Relaxed structures: CdS

A uniaxial stress strained CdS along [0001]. Positive strain is tensile. The atoms and the rest of the lattice relaxed, so that the only stress is the imposed one.

CdS (P63mc), -1.5% uniaxial strain along [0001], relaxed in PBEsol (GPAW):
{"group": "P6_3mc", "cell": {"a": 4.134, "c": 26.45}, "sites": [["Cd", "2a", 0, 0, 0.4994], ["Cd", "2b", "1/3", "2/3", 0.1244], ["Cd", "2b", "1/3", "2/3", 0.3744], ["Cd", "2b", "1/3", "2/3", 0.7495], ["S", "2a", 0, 0, 0.0944], ["S", "2b", "1/3", "2/3", 0.2194], ["S", "2b", "1/3", "2/3", 0.4694], ["S", "2b", "1/3", "2/3", 0.8445]]}

CdS (P63mc), -0.75% uniaxial strain along [0001], relaxed in PBEsol (GPAW):
{"group": "P6_3mc", "cell": {"a": 4.124, "c": 26.651}, "sites": [["Cd", "2a", 0, 0, 0.4997], ["Cd", "2b", "1/3", "2/3", 0.1247], ["Cd", "2b", "1/3", "2/3", 0.3747], ["Cd", "2b", "1/3", "2/3", 0.7498], ["S", "2a", 0, 0, 0.0941], ["S", "2b", "1/3", "2/3", 0.2191], ["S", "2b", "1/3", "2/3", 0.4691], ["S", "2b", "1/3", "2/3", 0.8442]]}

CdS (P63mc), +0.75% uniaxial strain along [0001], relaxed in PBEsol (GPAW):
{"group": "P6_3mc", "cell": {"a": 4.105, "c": 27.054}, "sites": [["Cd", "2a", 0, 0, 0.0002], ["Cd", "2b", "1/3", "2/3", 0.1252], ["Cd", "2b", "1/3", "2/3", 0.3752], ["Cd", "2b", "1/3", "2/3", 0.7503], ["S", "2a", 0, 0, 0.0935], ["S", "2b", "1/3", "2/3", 0.2185], ["S", "2b", "1/3", "2/3", 0.4685], ["S", "2b", "1/3", "2/3", 0.8436]]}

CdS (P63mc), +1.5% uniaxial strain along [0001], relaxed in PBEsol (GPAW):
{"group": "P6_3mc", "cell": {"a": 4.095, "c": 27.256}, "sites": [["Cd", "2a", 0, 0, 0.0005], ["Cd", "2b", "1/3", "2/3", 0.1255], ["Cd", "2b", "1/3", "2/3", 0.3755], ["Cd", "2b", "1/3", "2/3", 0.7506], ["S", "2a", 0, 0, 0.0933], ["S", "2b", "1/3", "2/3", 0.2183], ["S", "2b", "1/3", "2/3", 0.4682], ["S", "2b", "1/3", "2/3", 0.8433]]}

CdS (P63mc), +1.5% uniaxial strain along [0001], other dimensions held, relaxed in PBEsol (GPAW):
{"group": "P6_3mc", "cell": {"a": 4.114, "c": 27.256}, "sites": [["Cd", "2a", 0, 0, 0.0004], ["Cd", "2b", "1/3", "2/3", 0.1254], ["Cd", "2b", "1/3", "2/3", 0.3754], ["Cd", "2b", "1/3", "2/3", 0.7504], ["S", "2a", 0, 0, 0.0934], ["S", "2b", "1/3", "2/3", 0.2184], ["S", "2b", "1/3", "2/3", 0.4684], ["S", "2b", "1/3", "2/3", 0.8435]]}
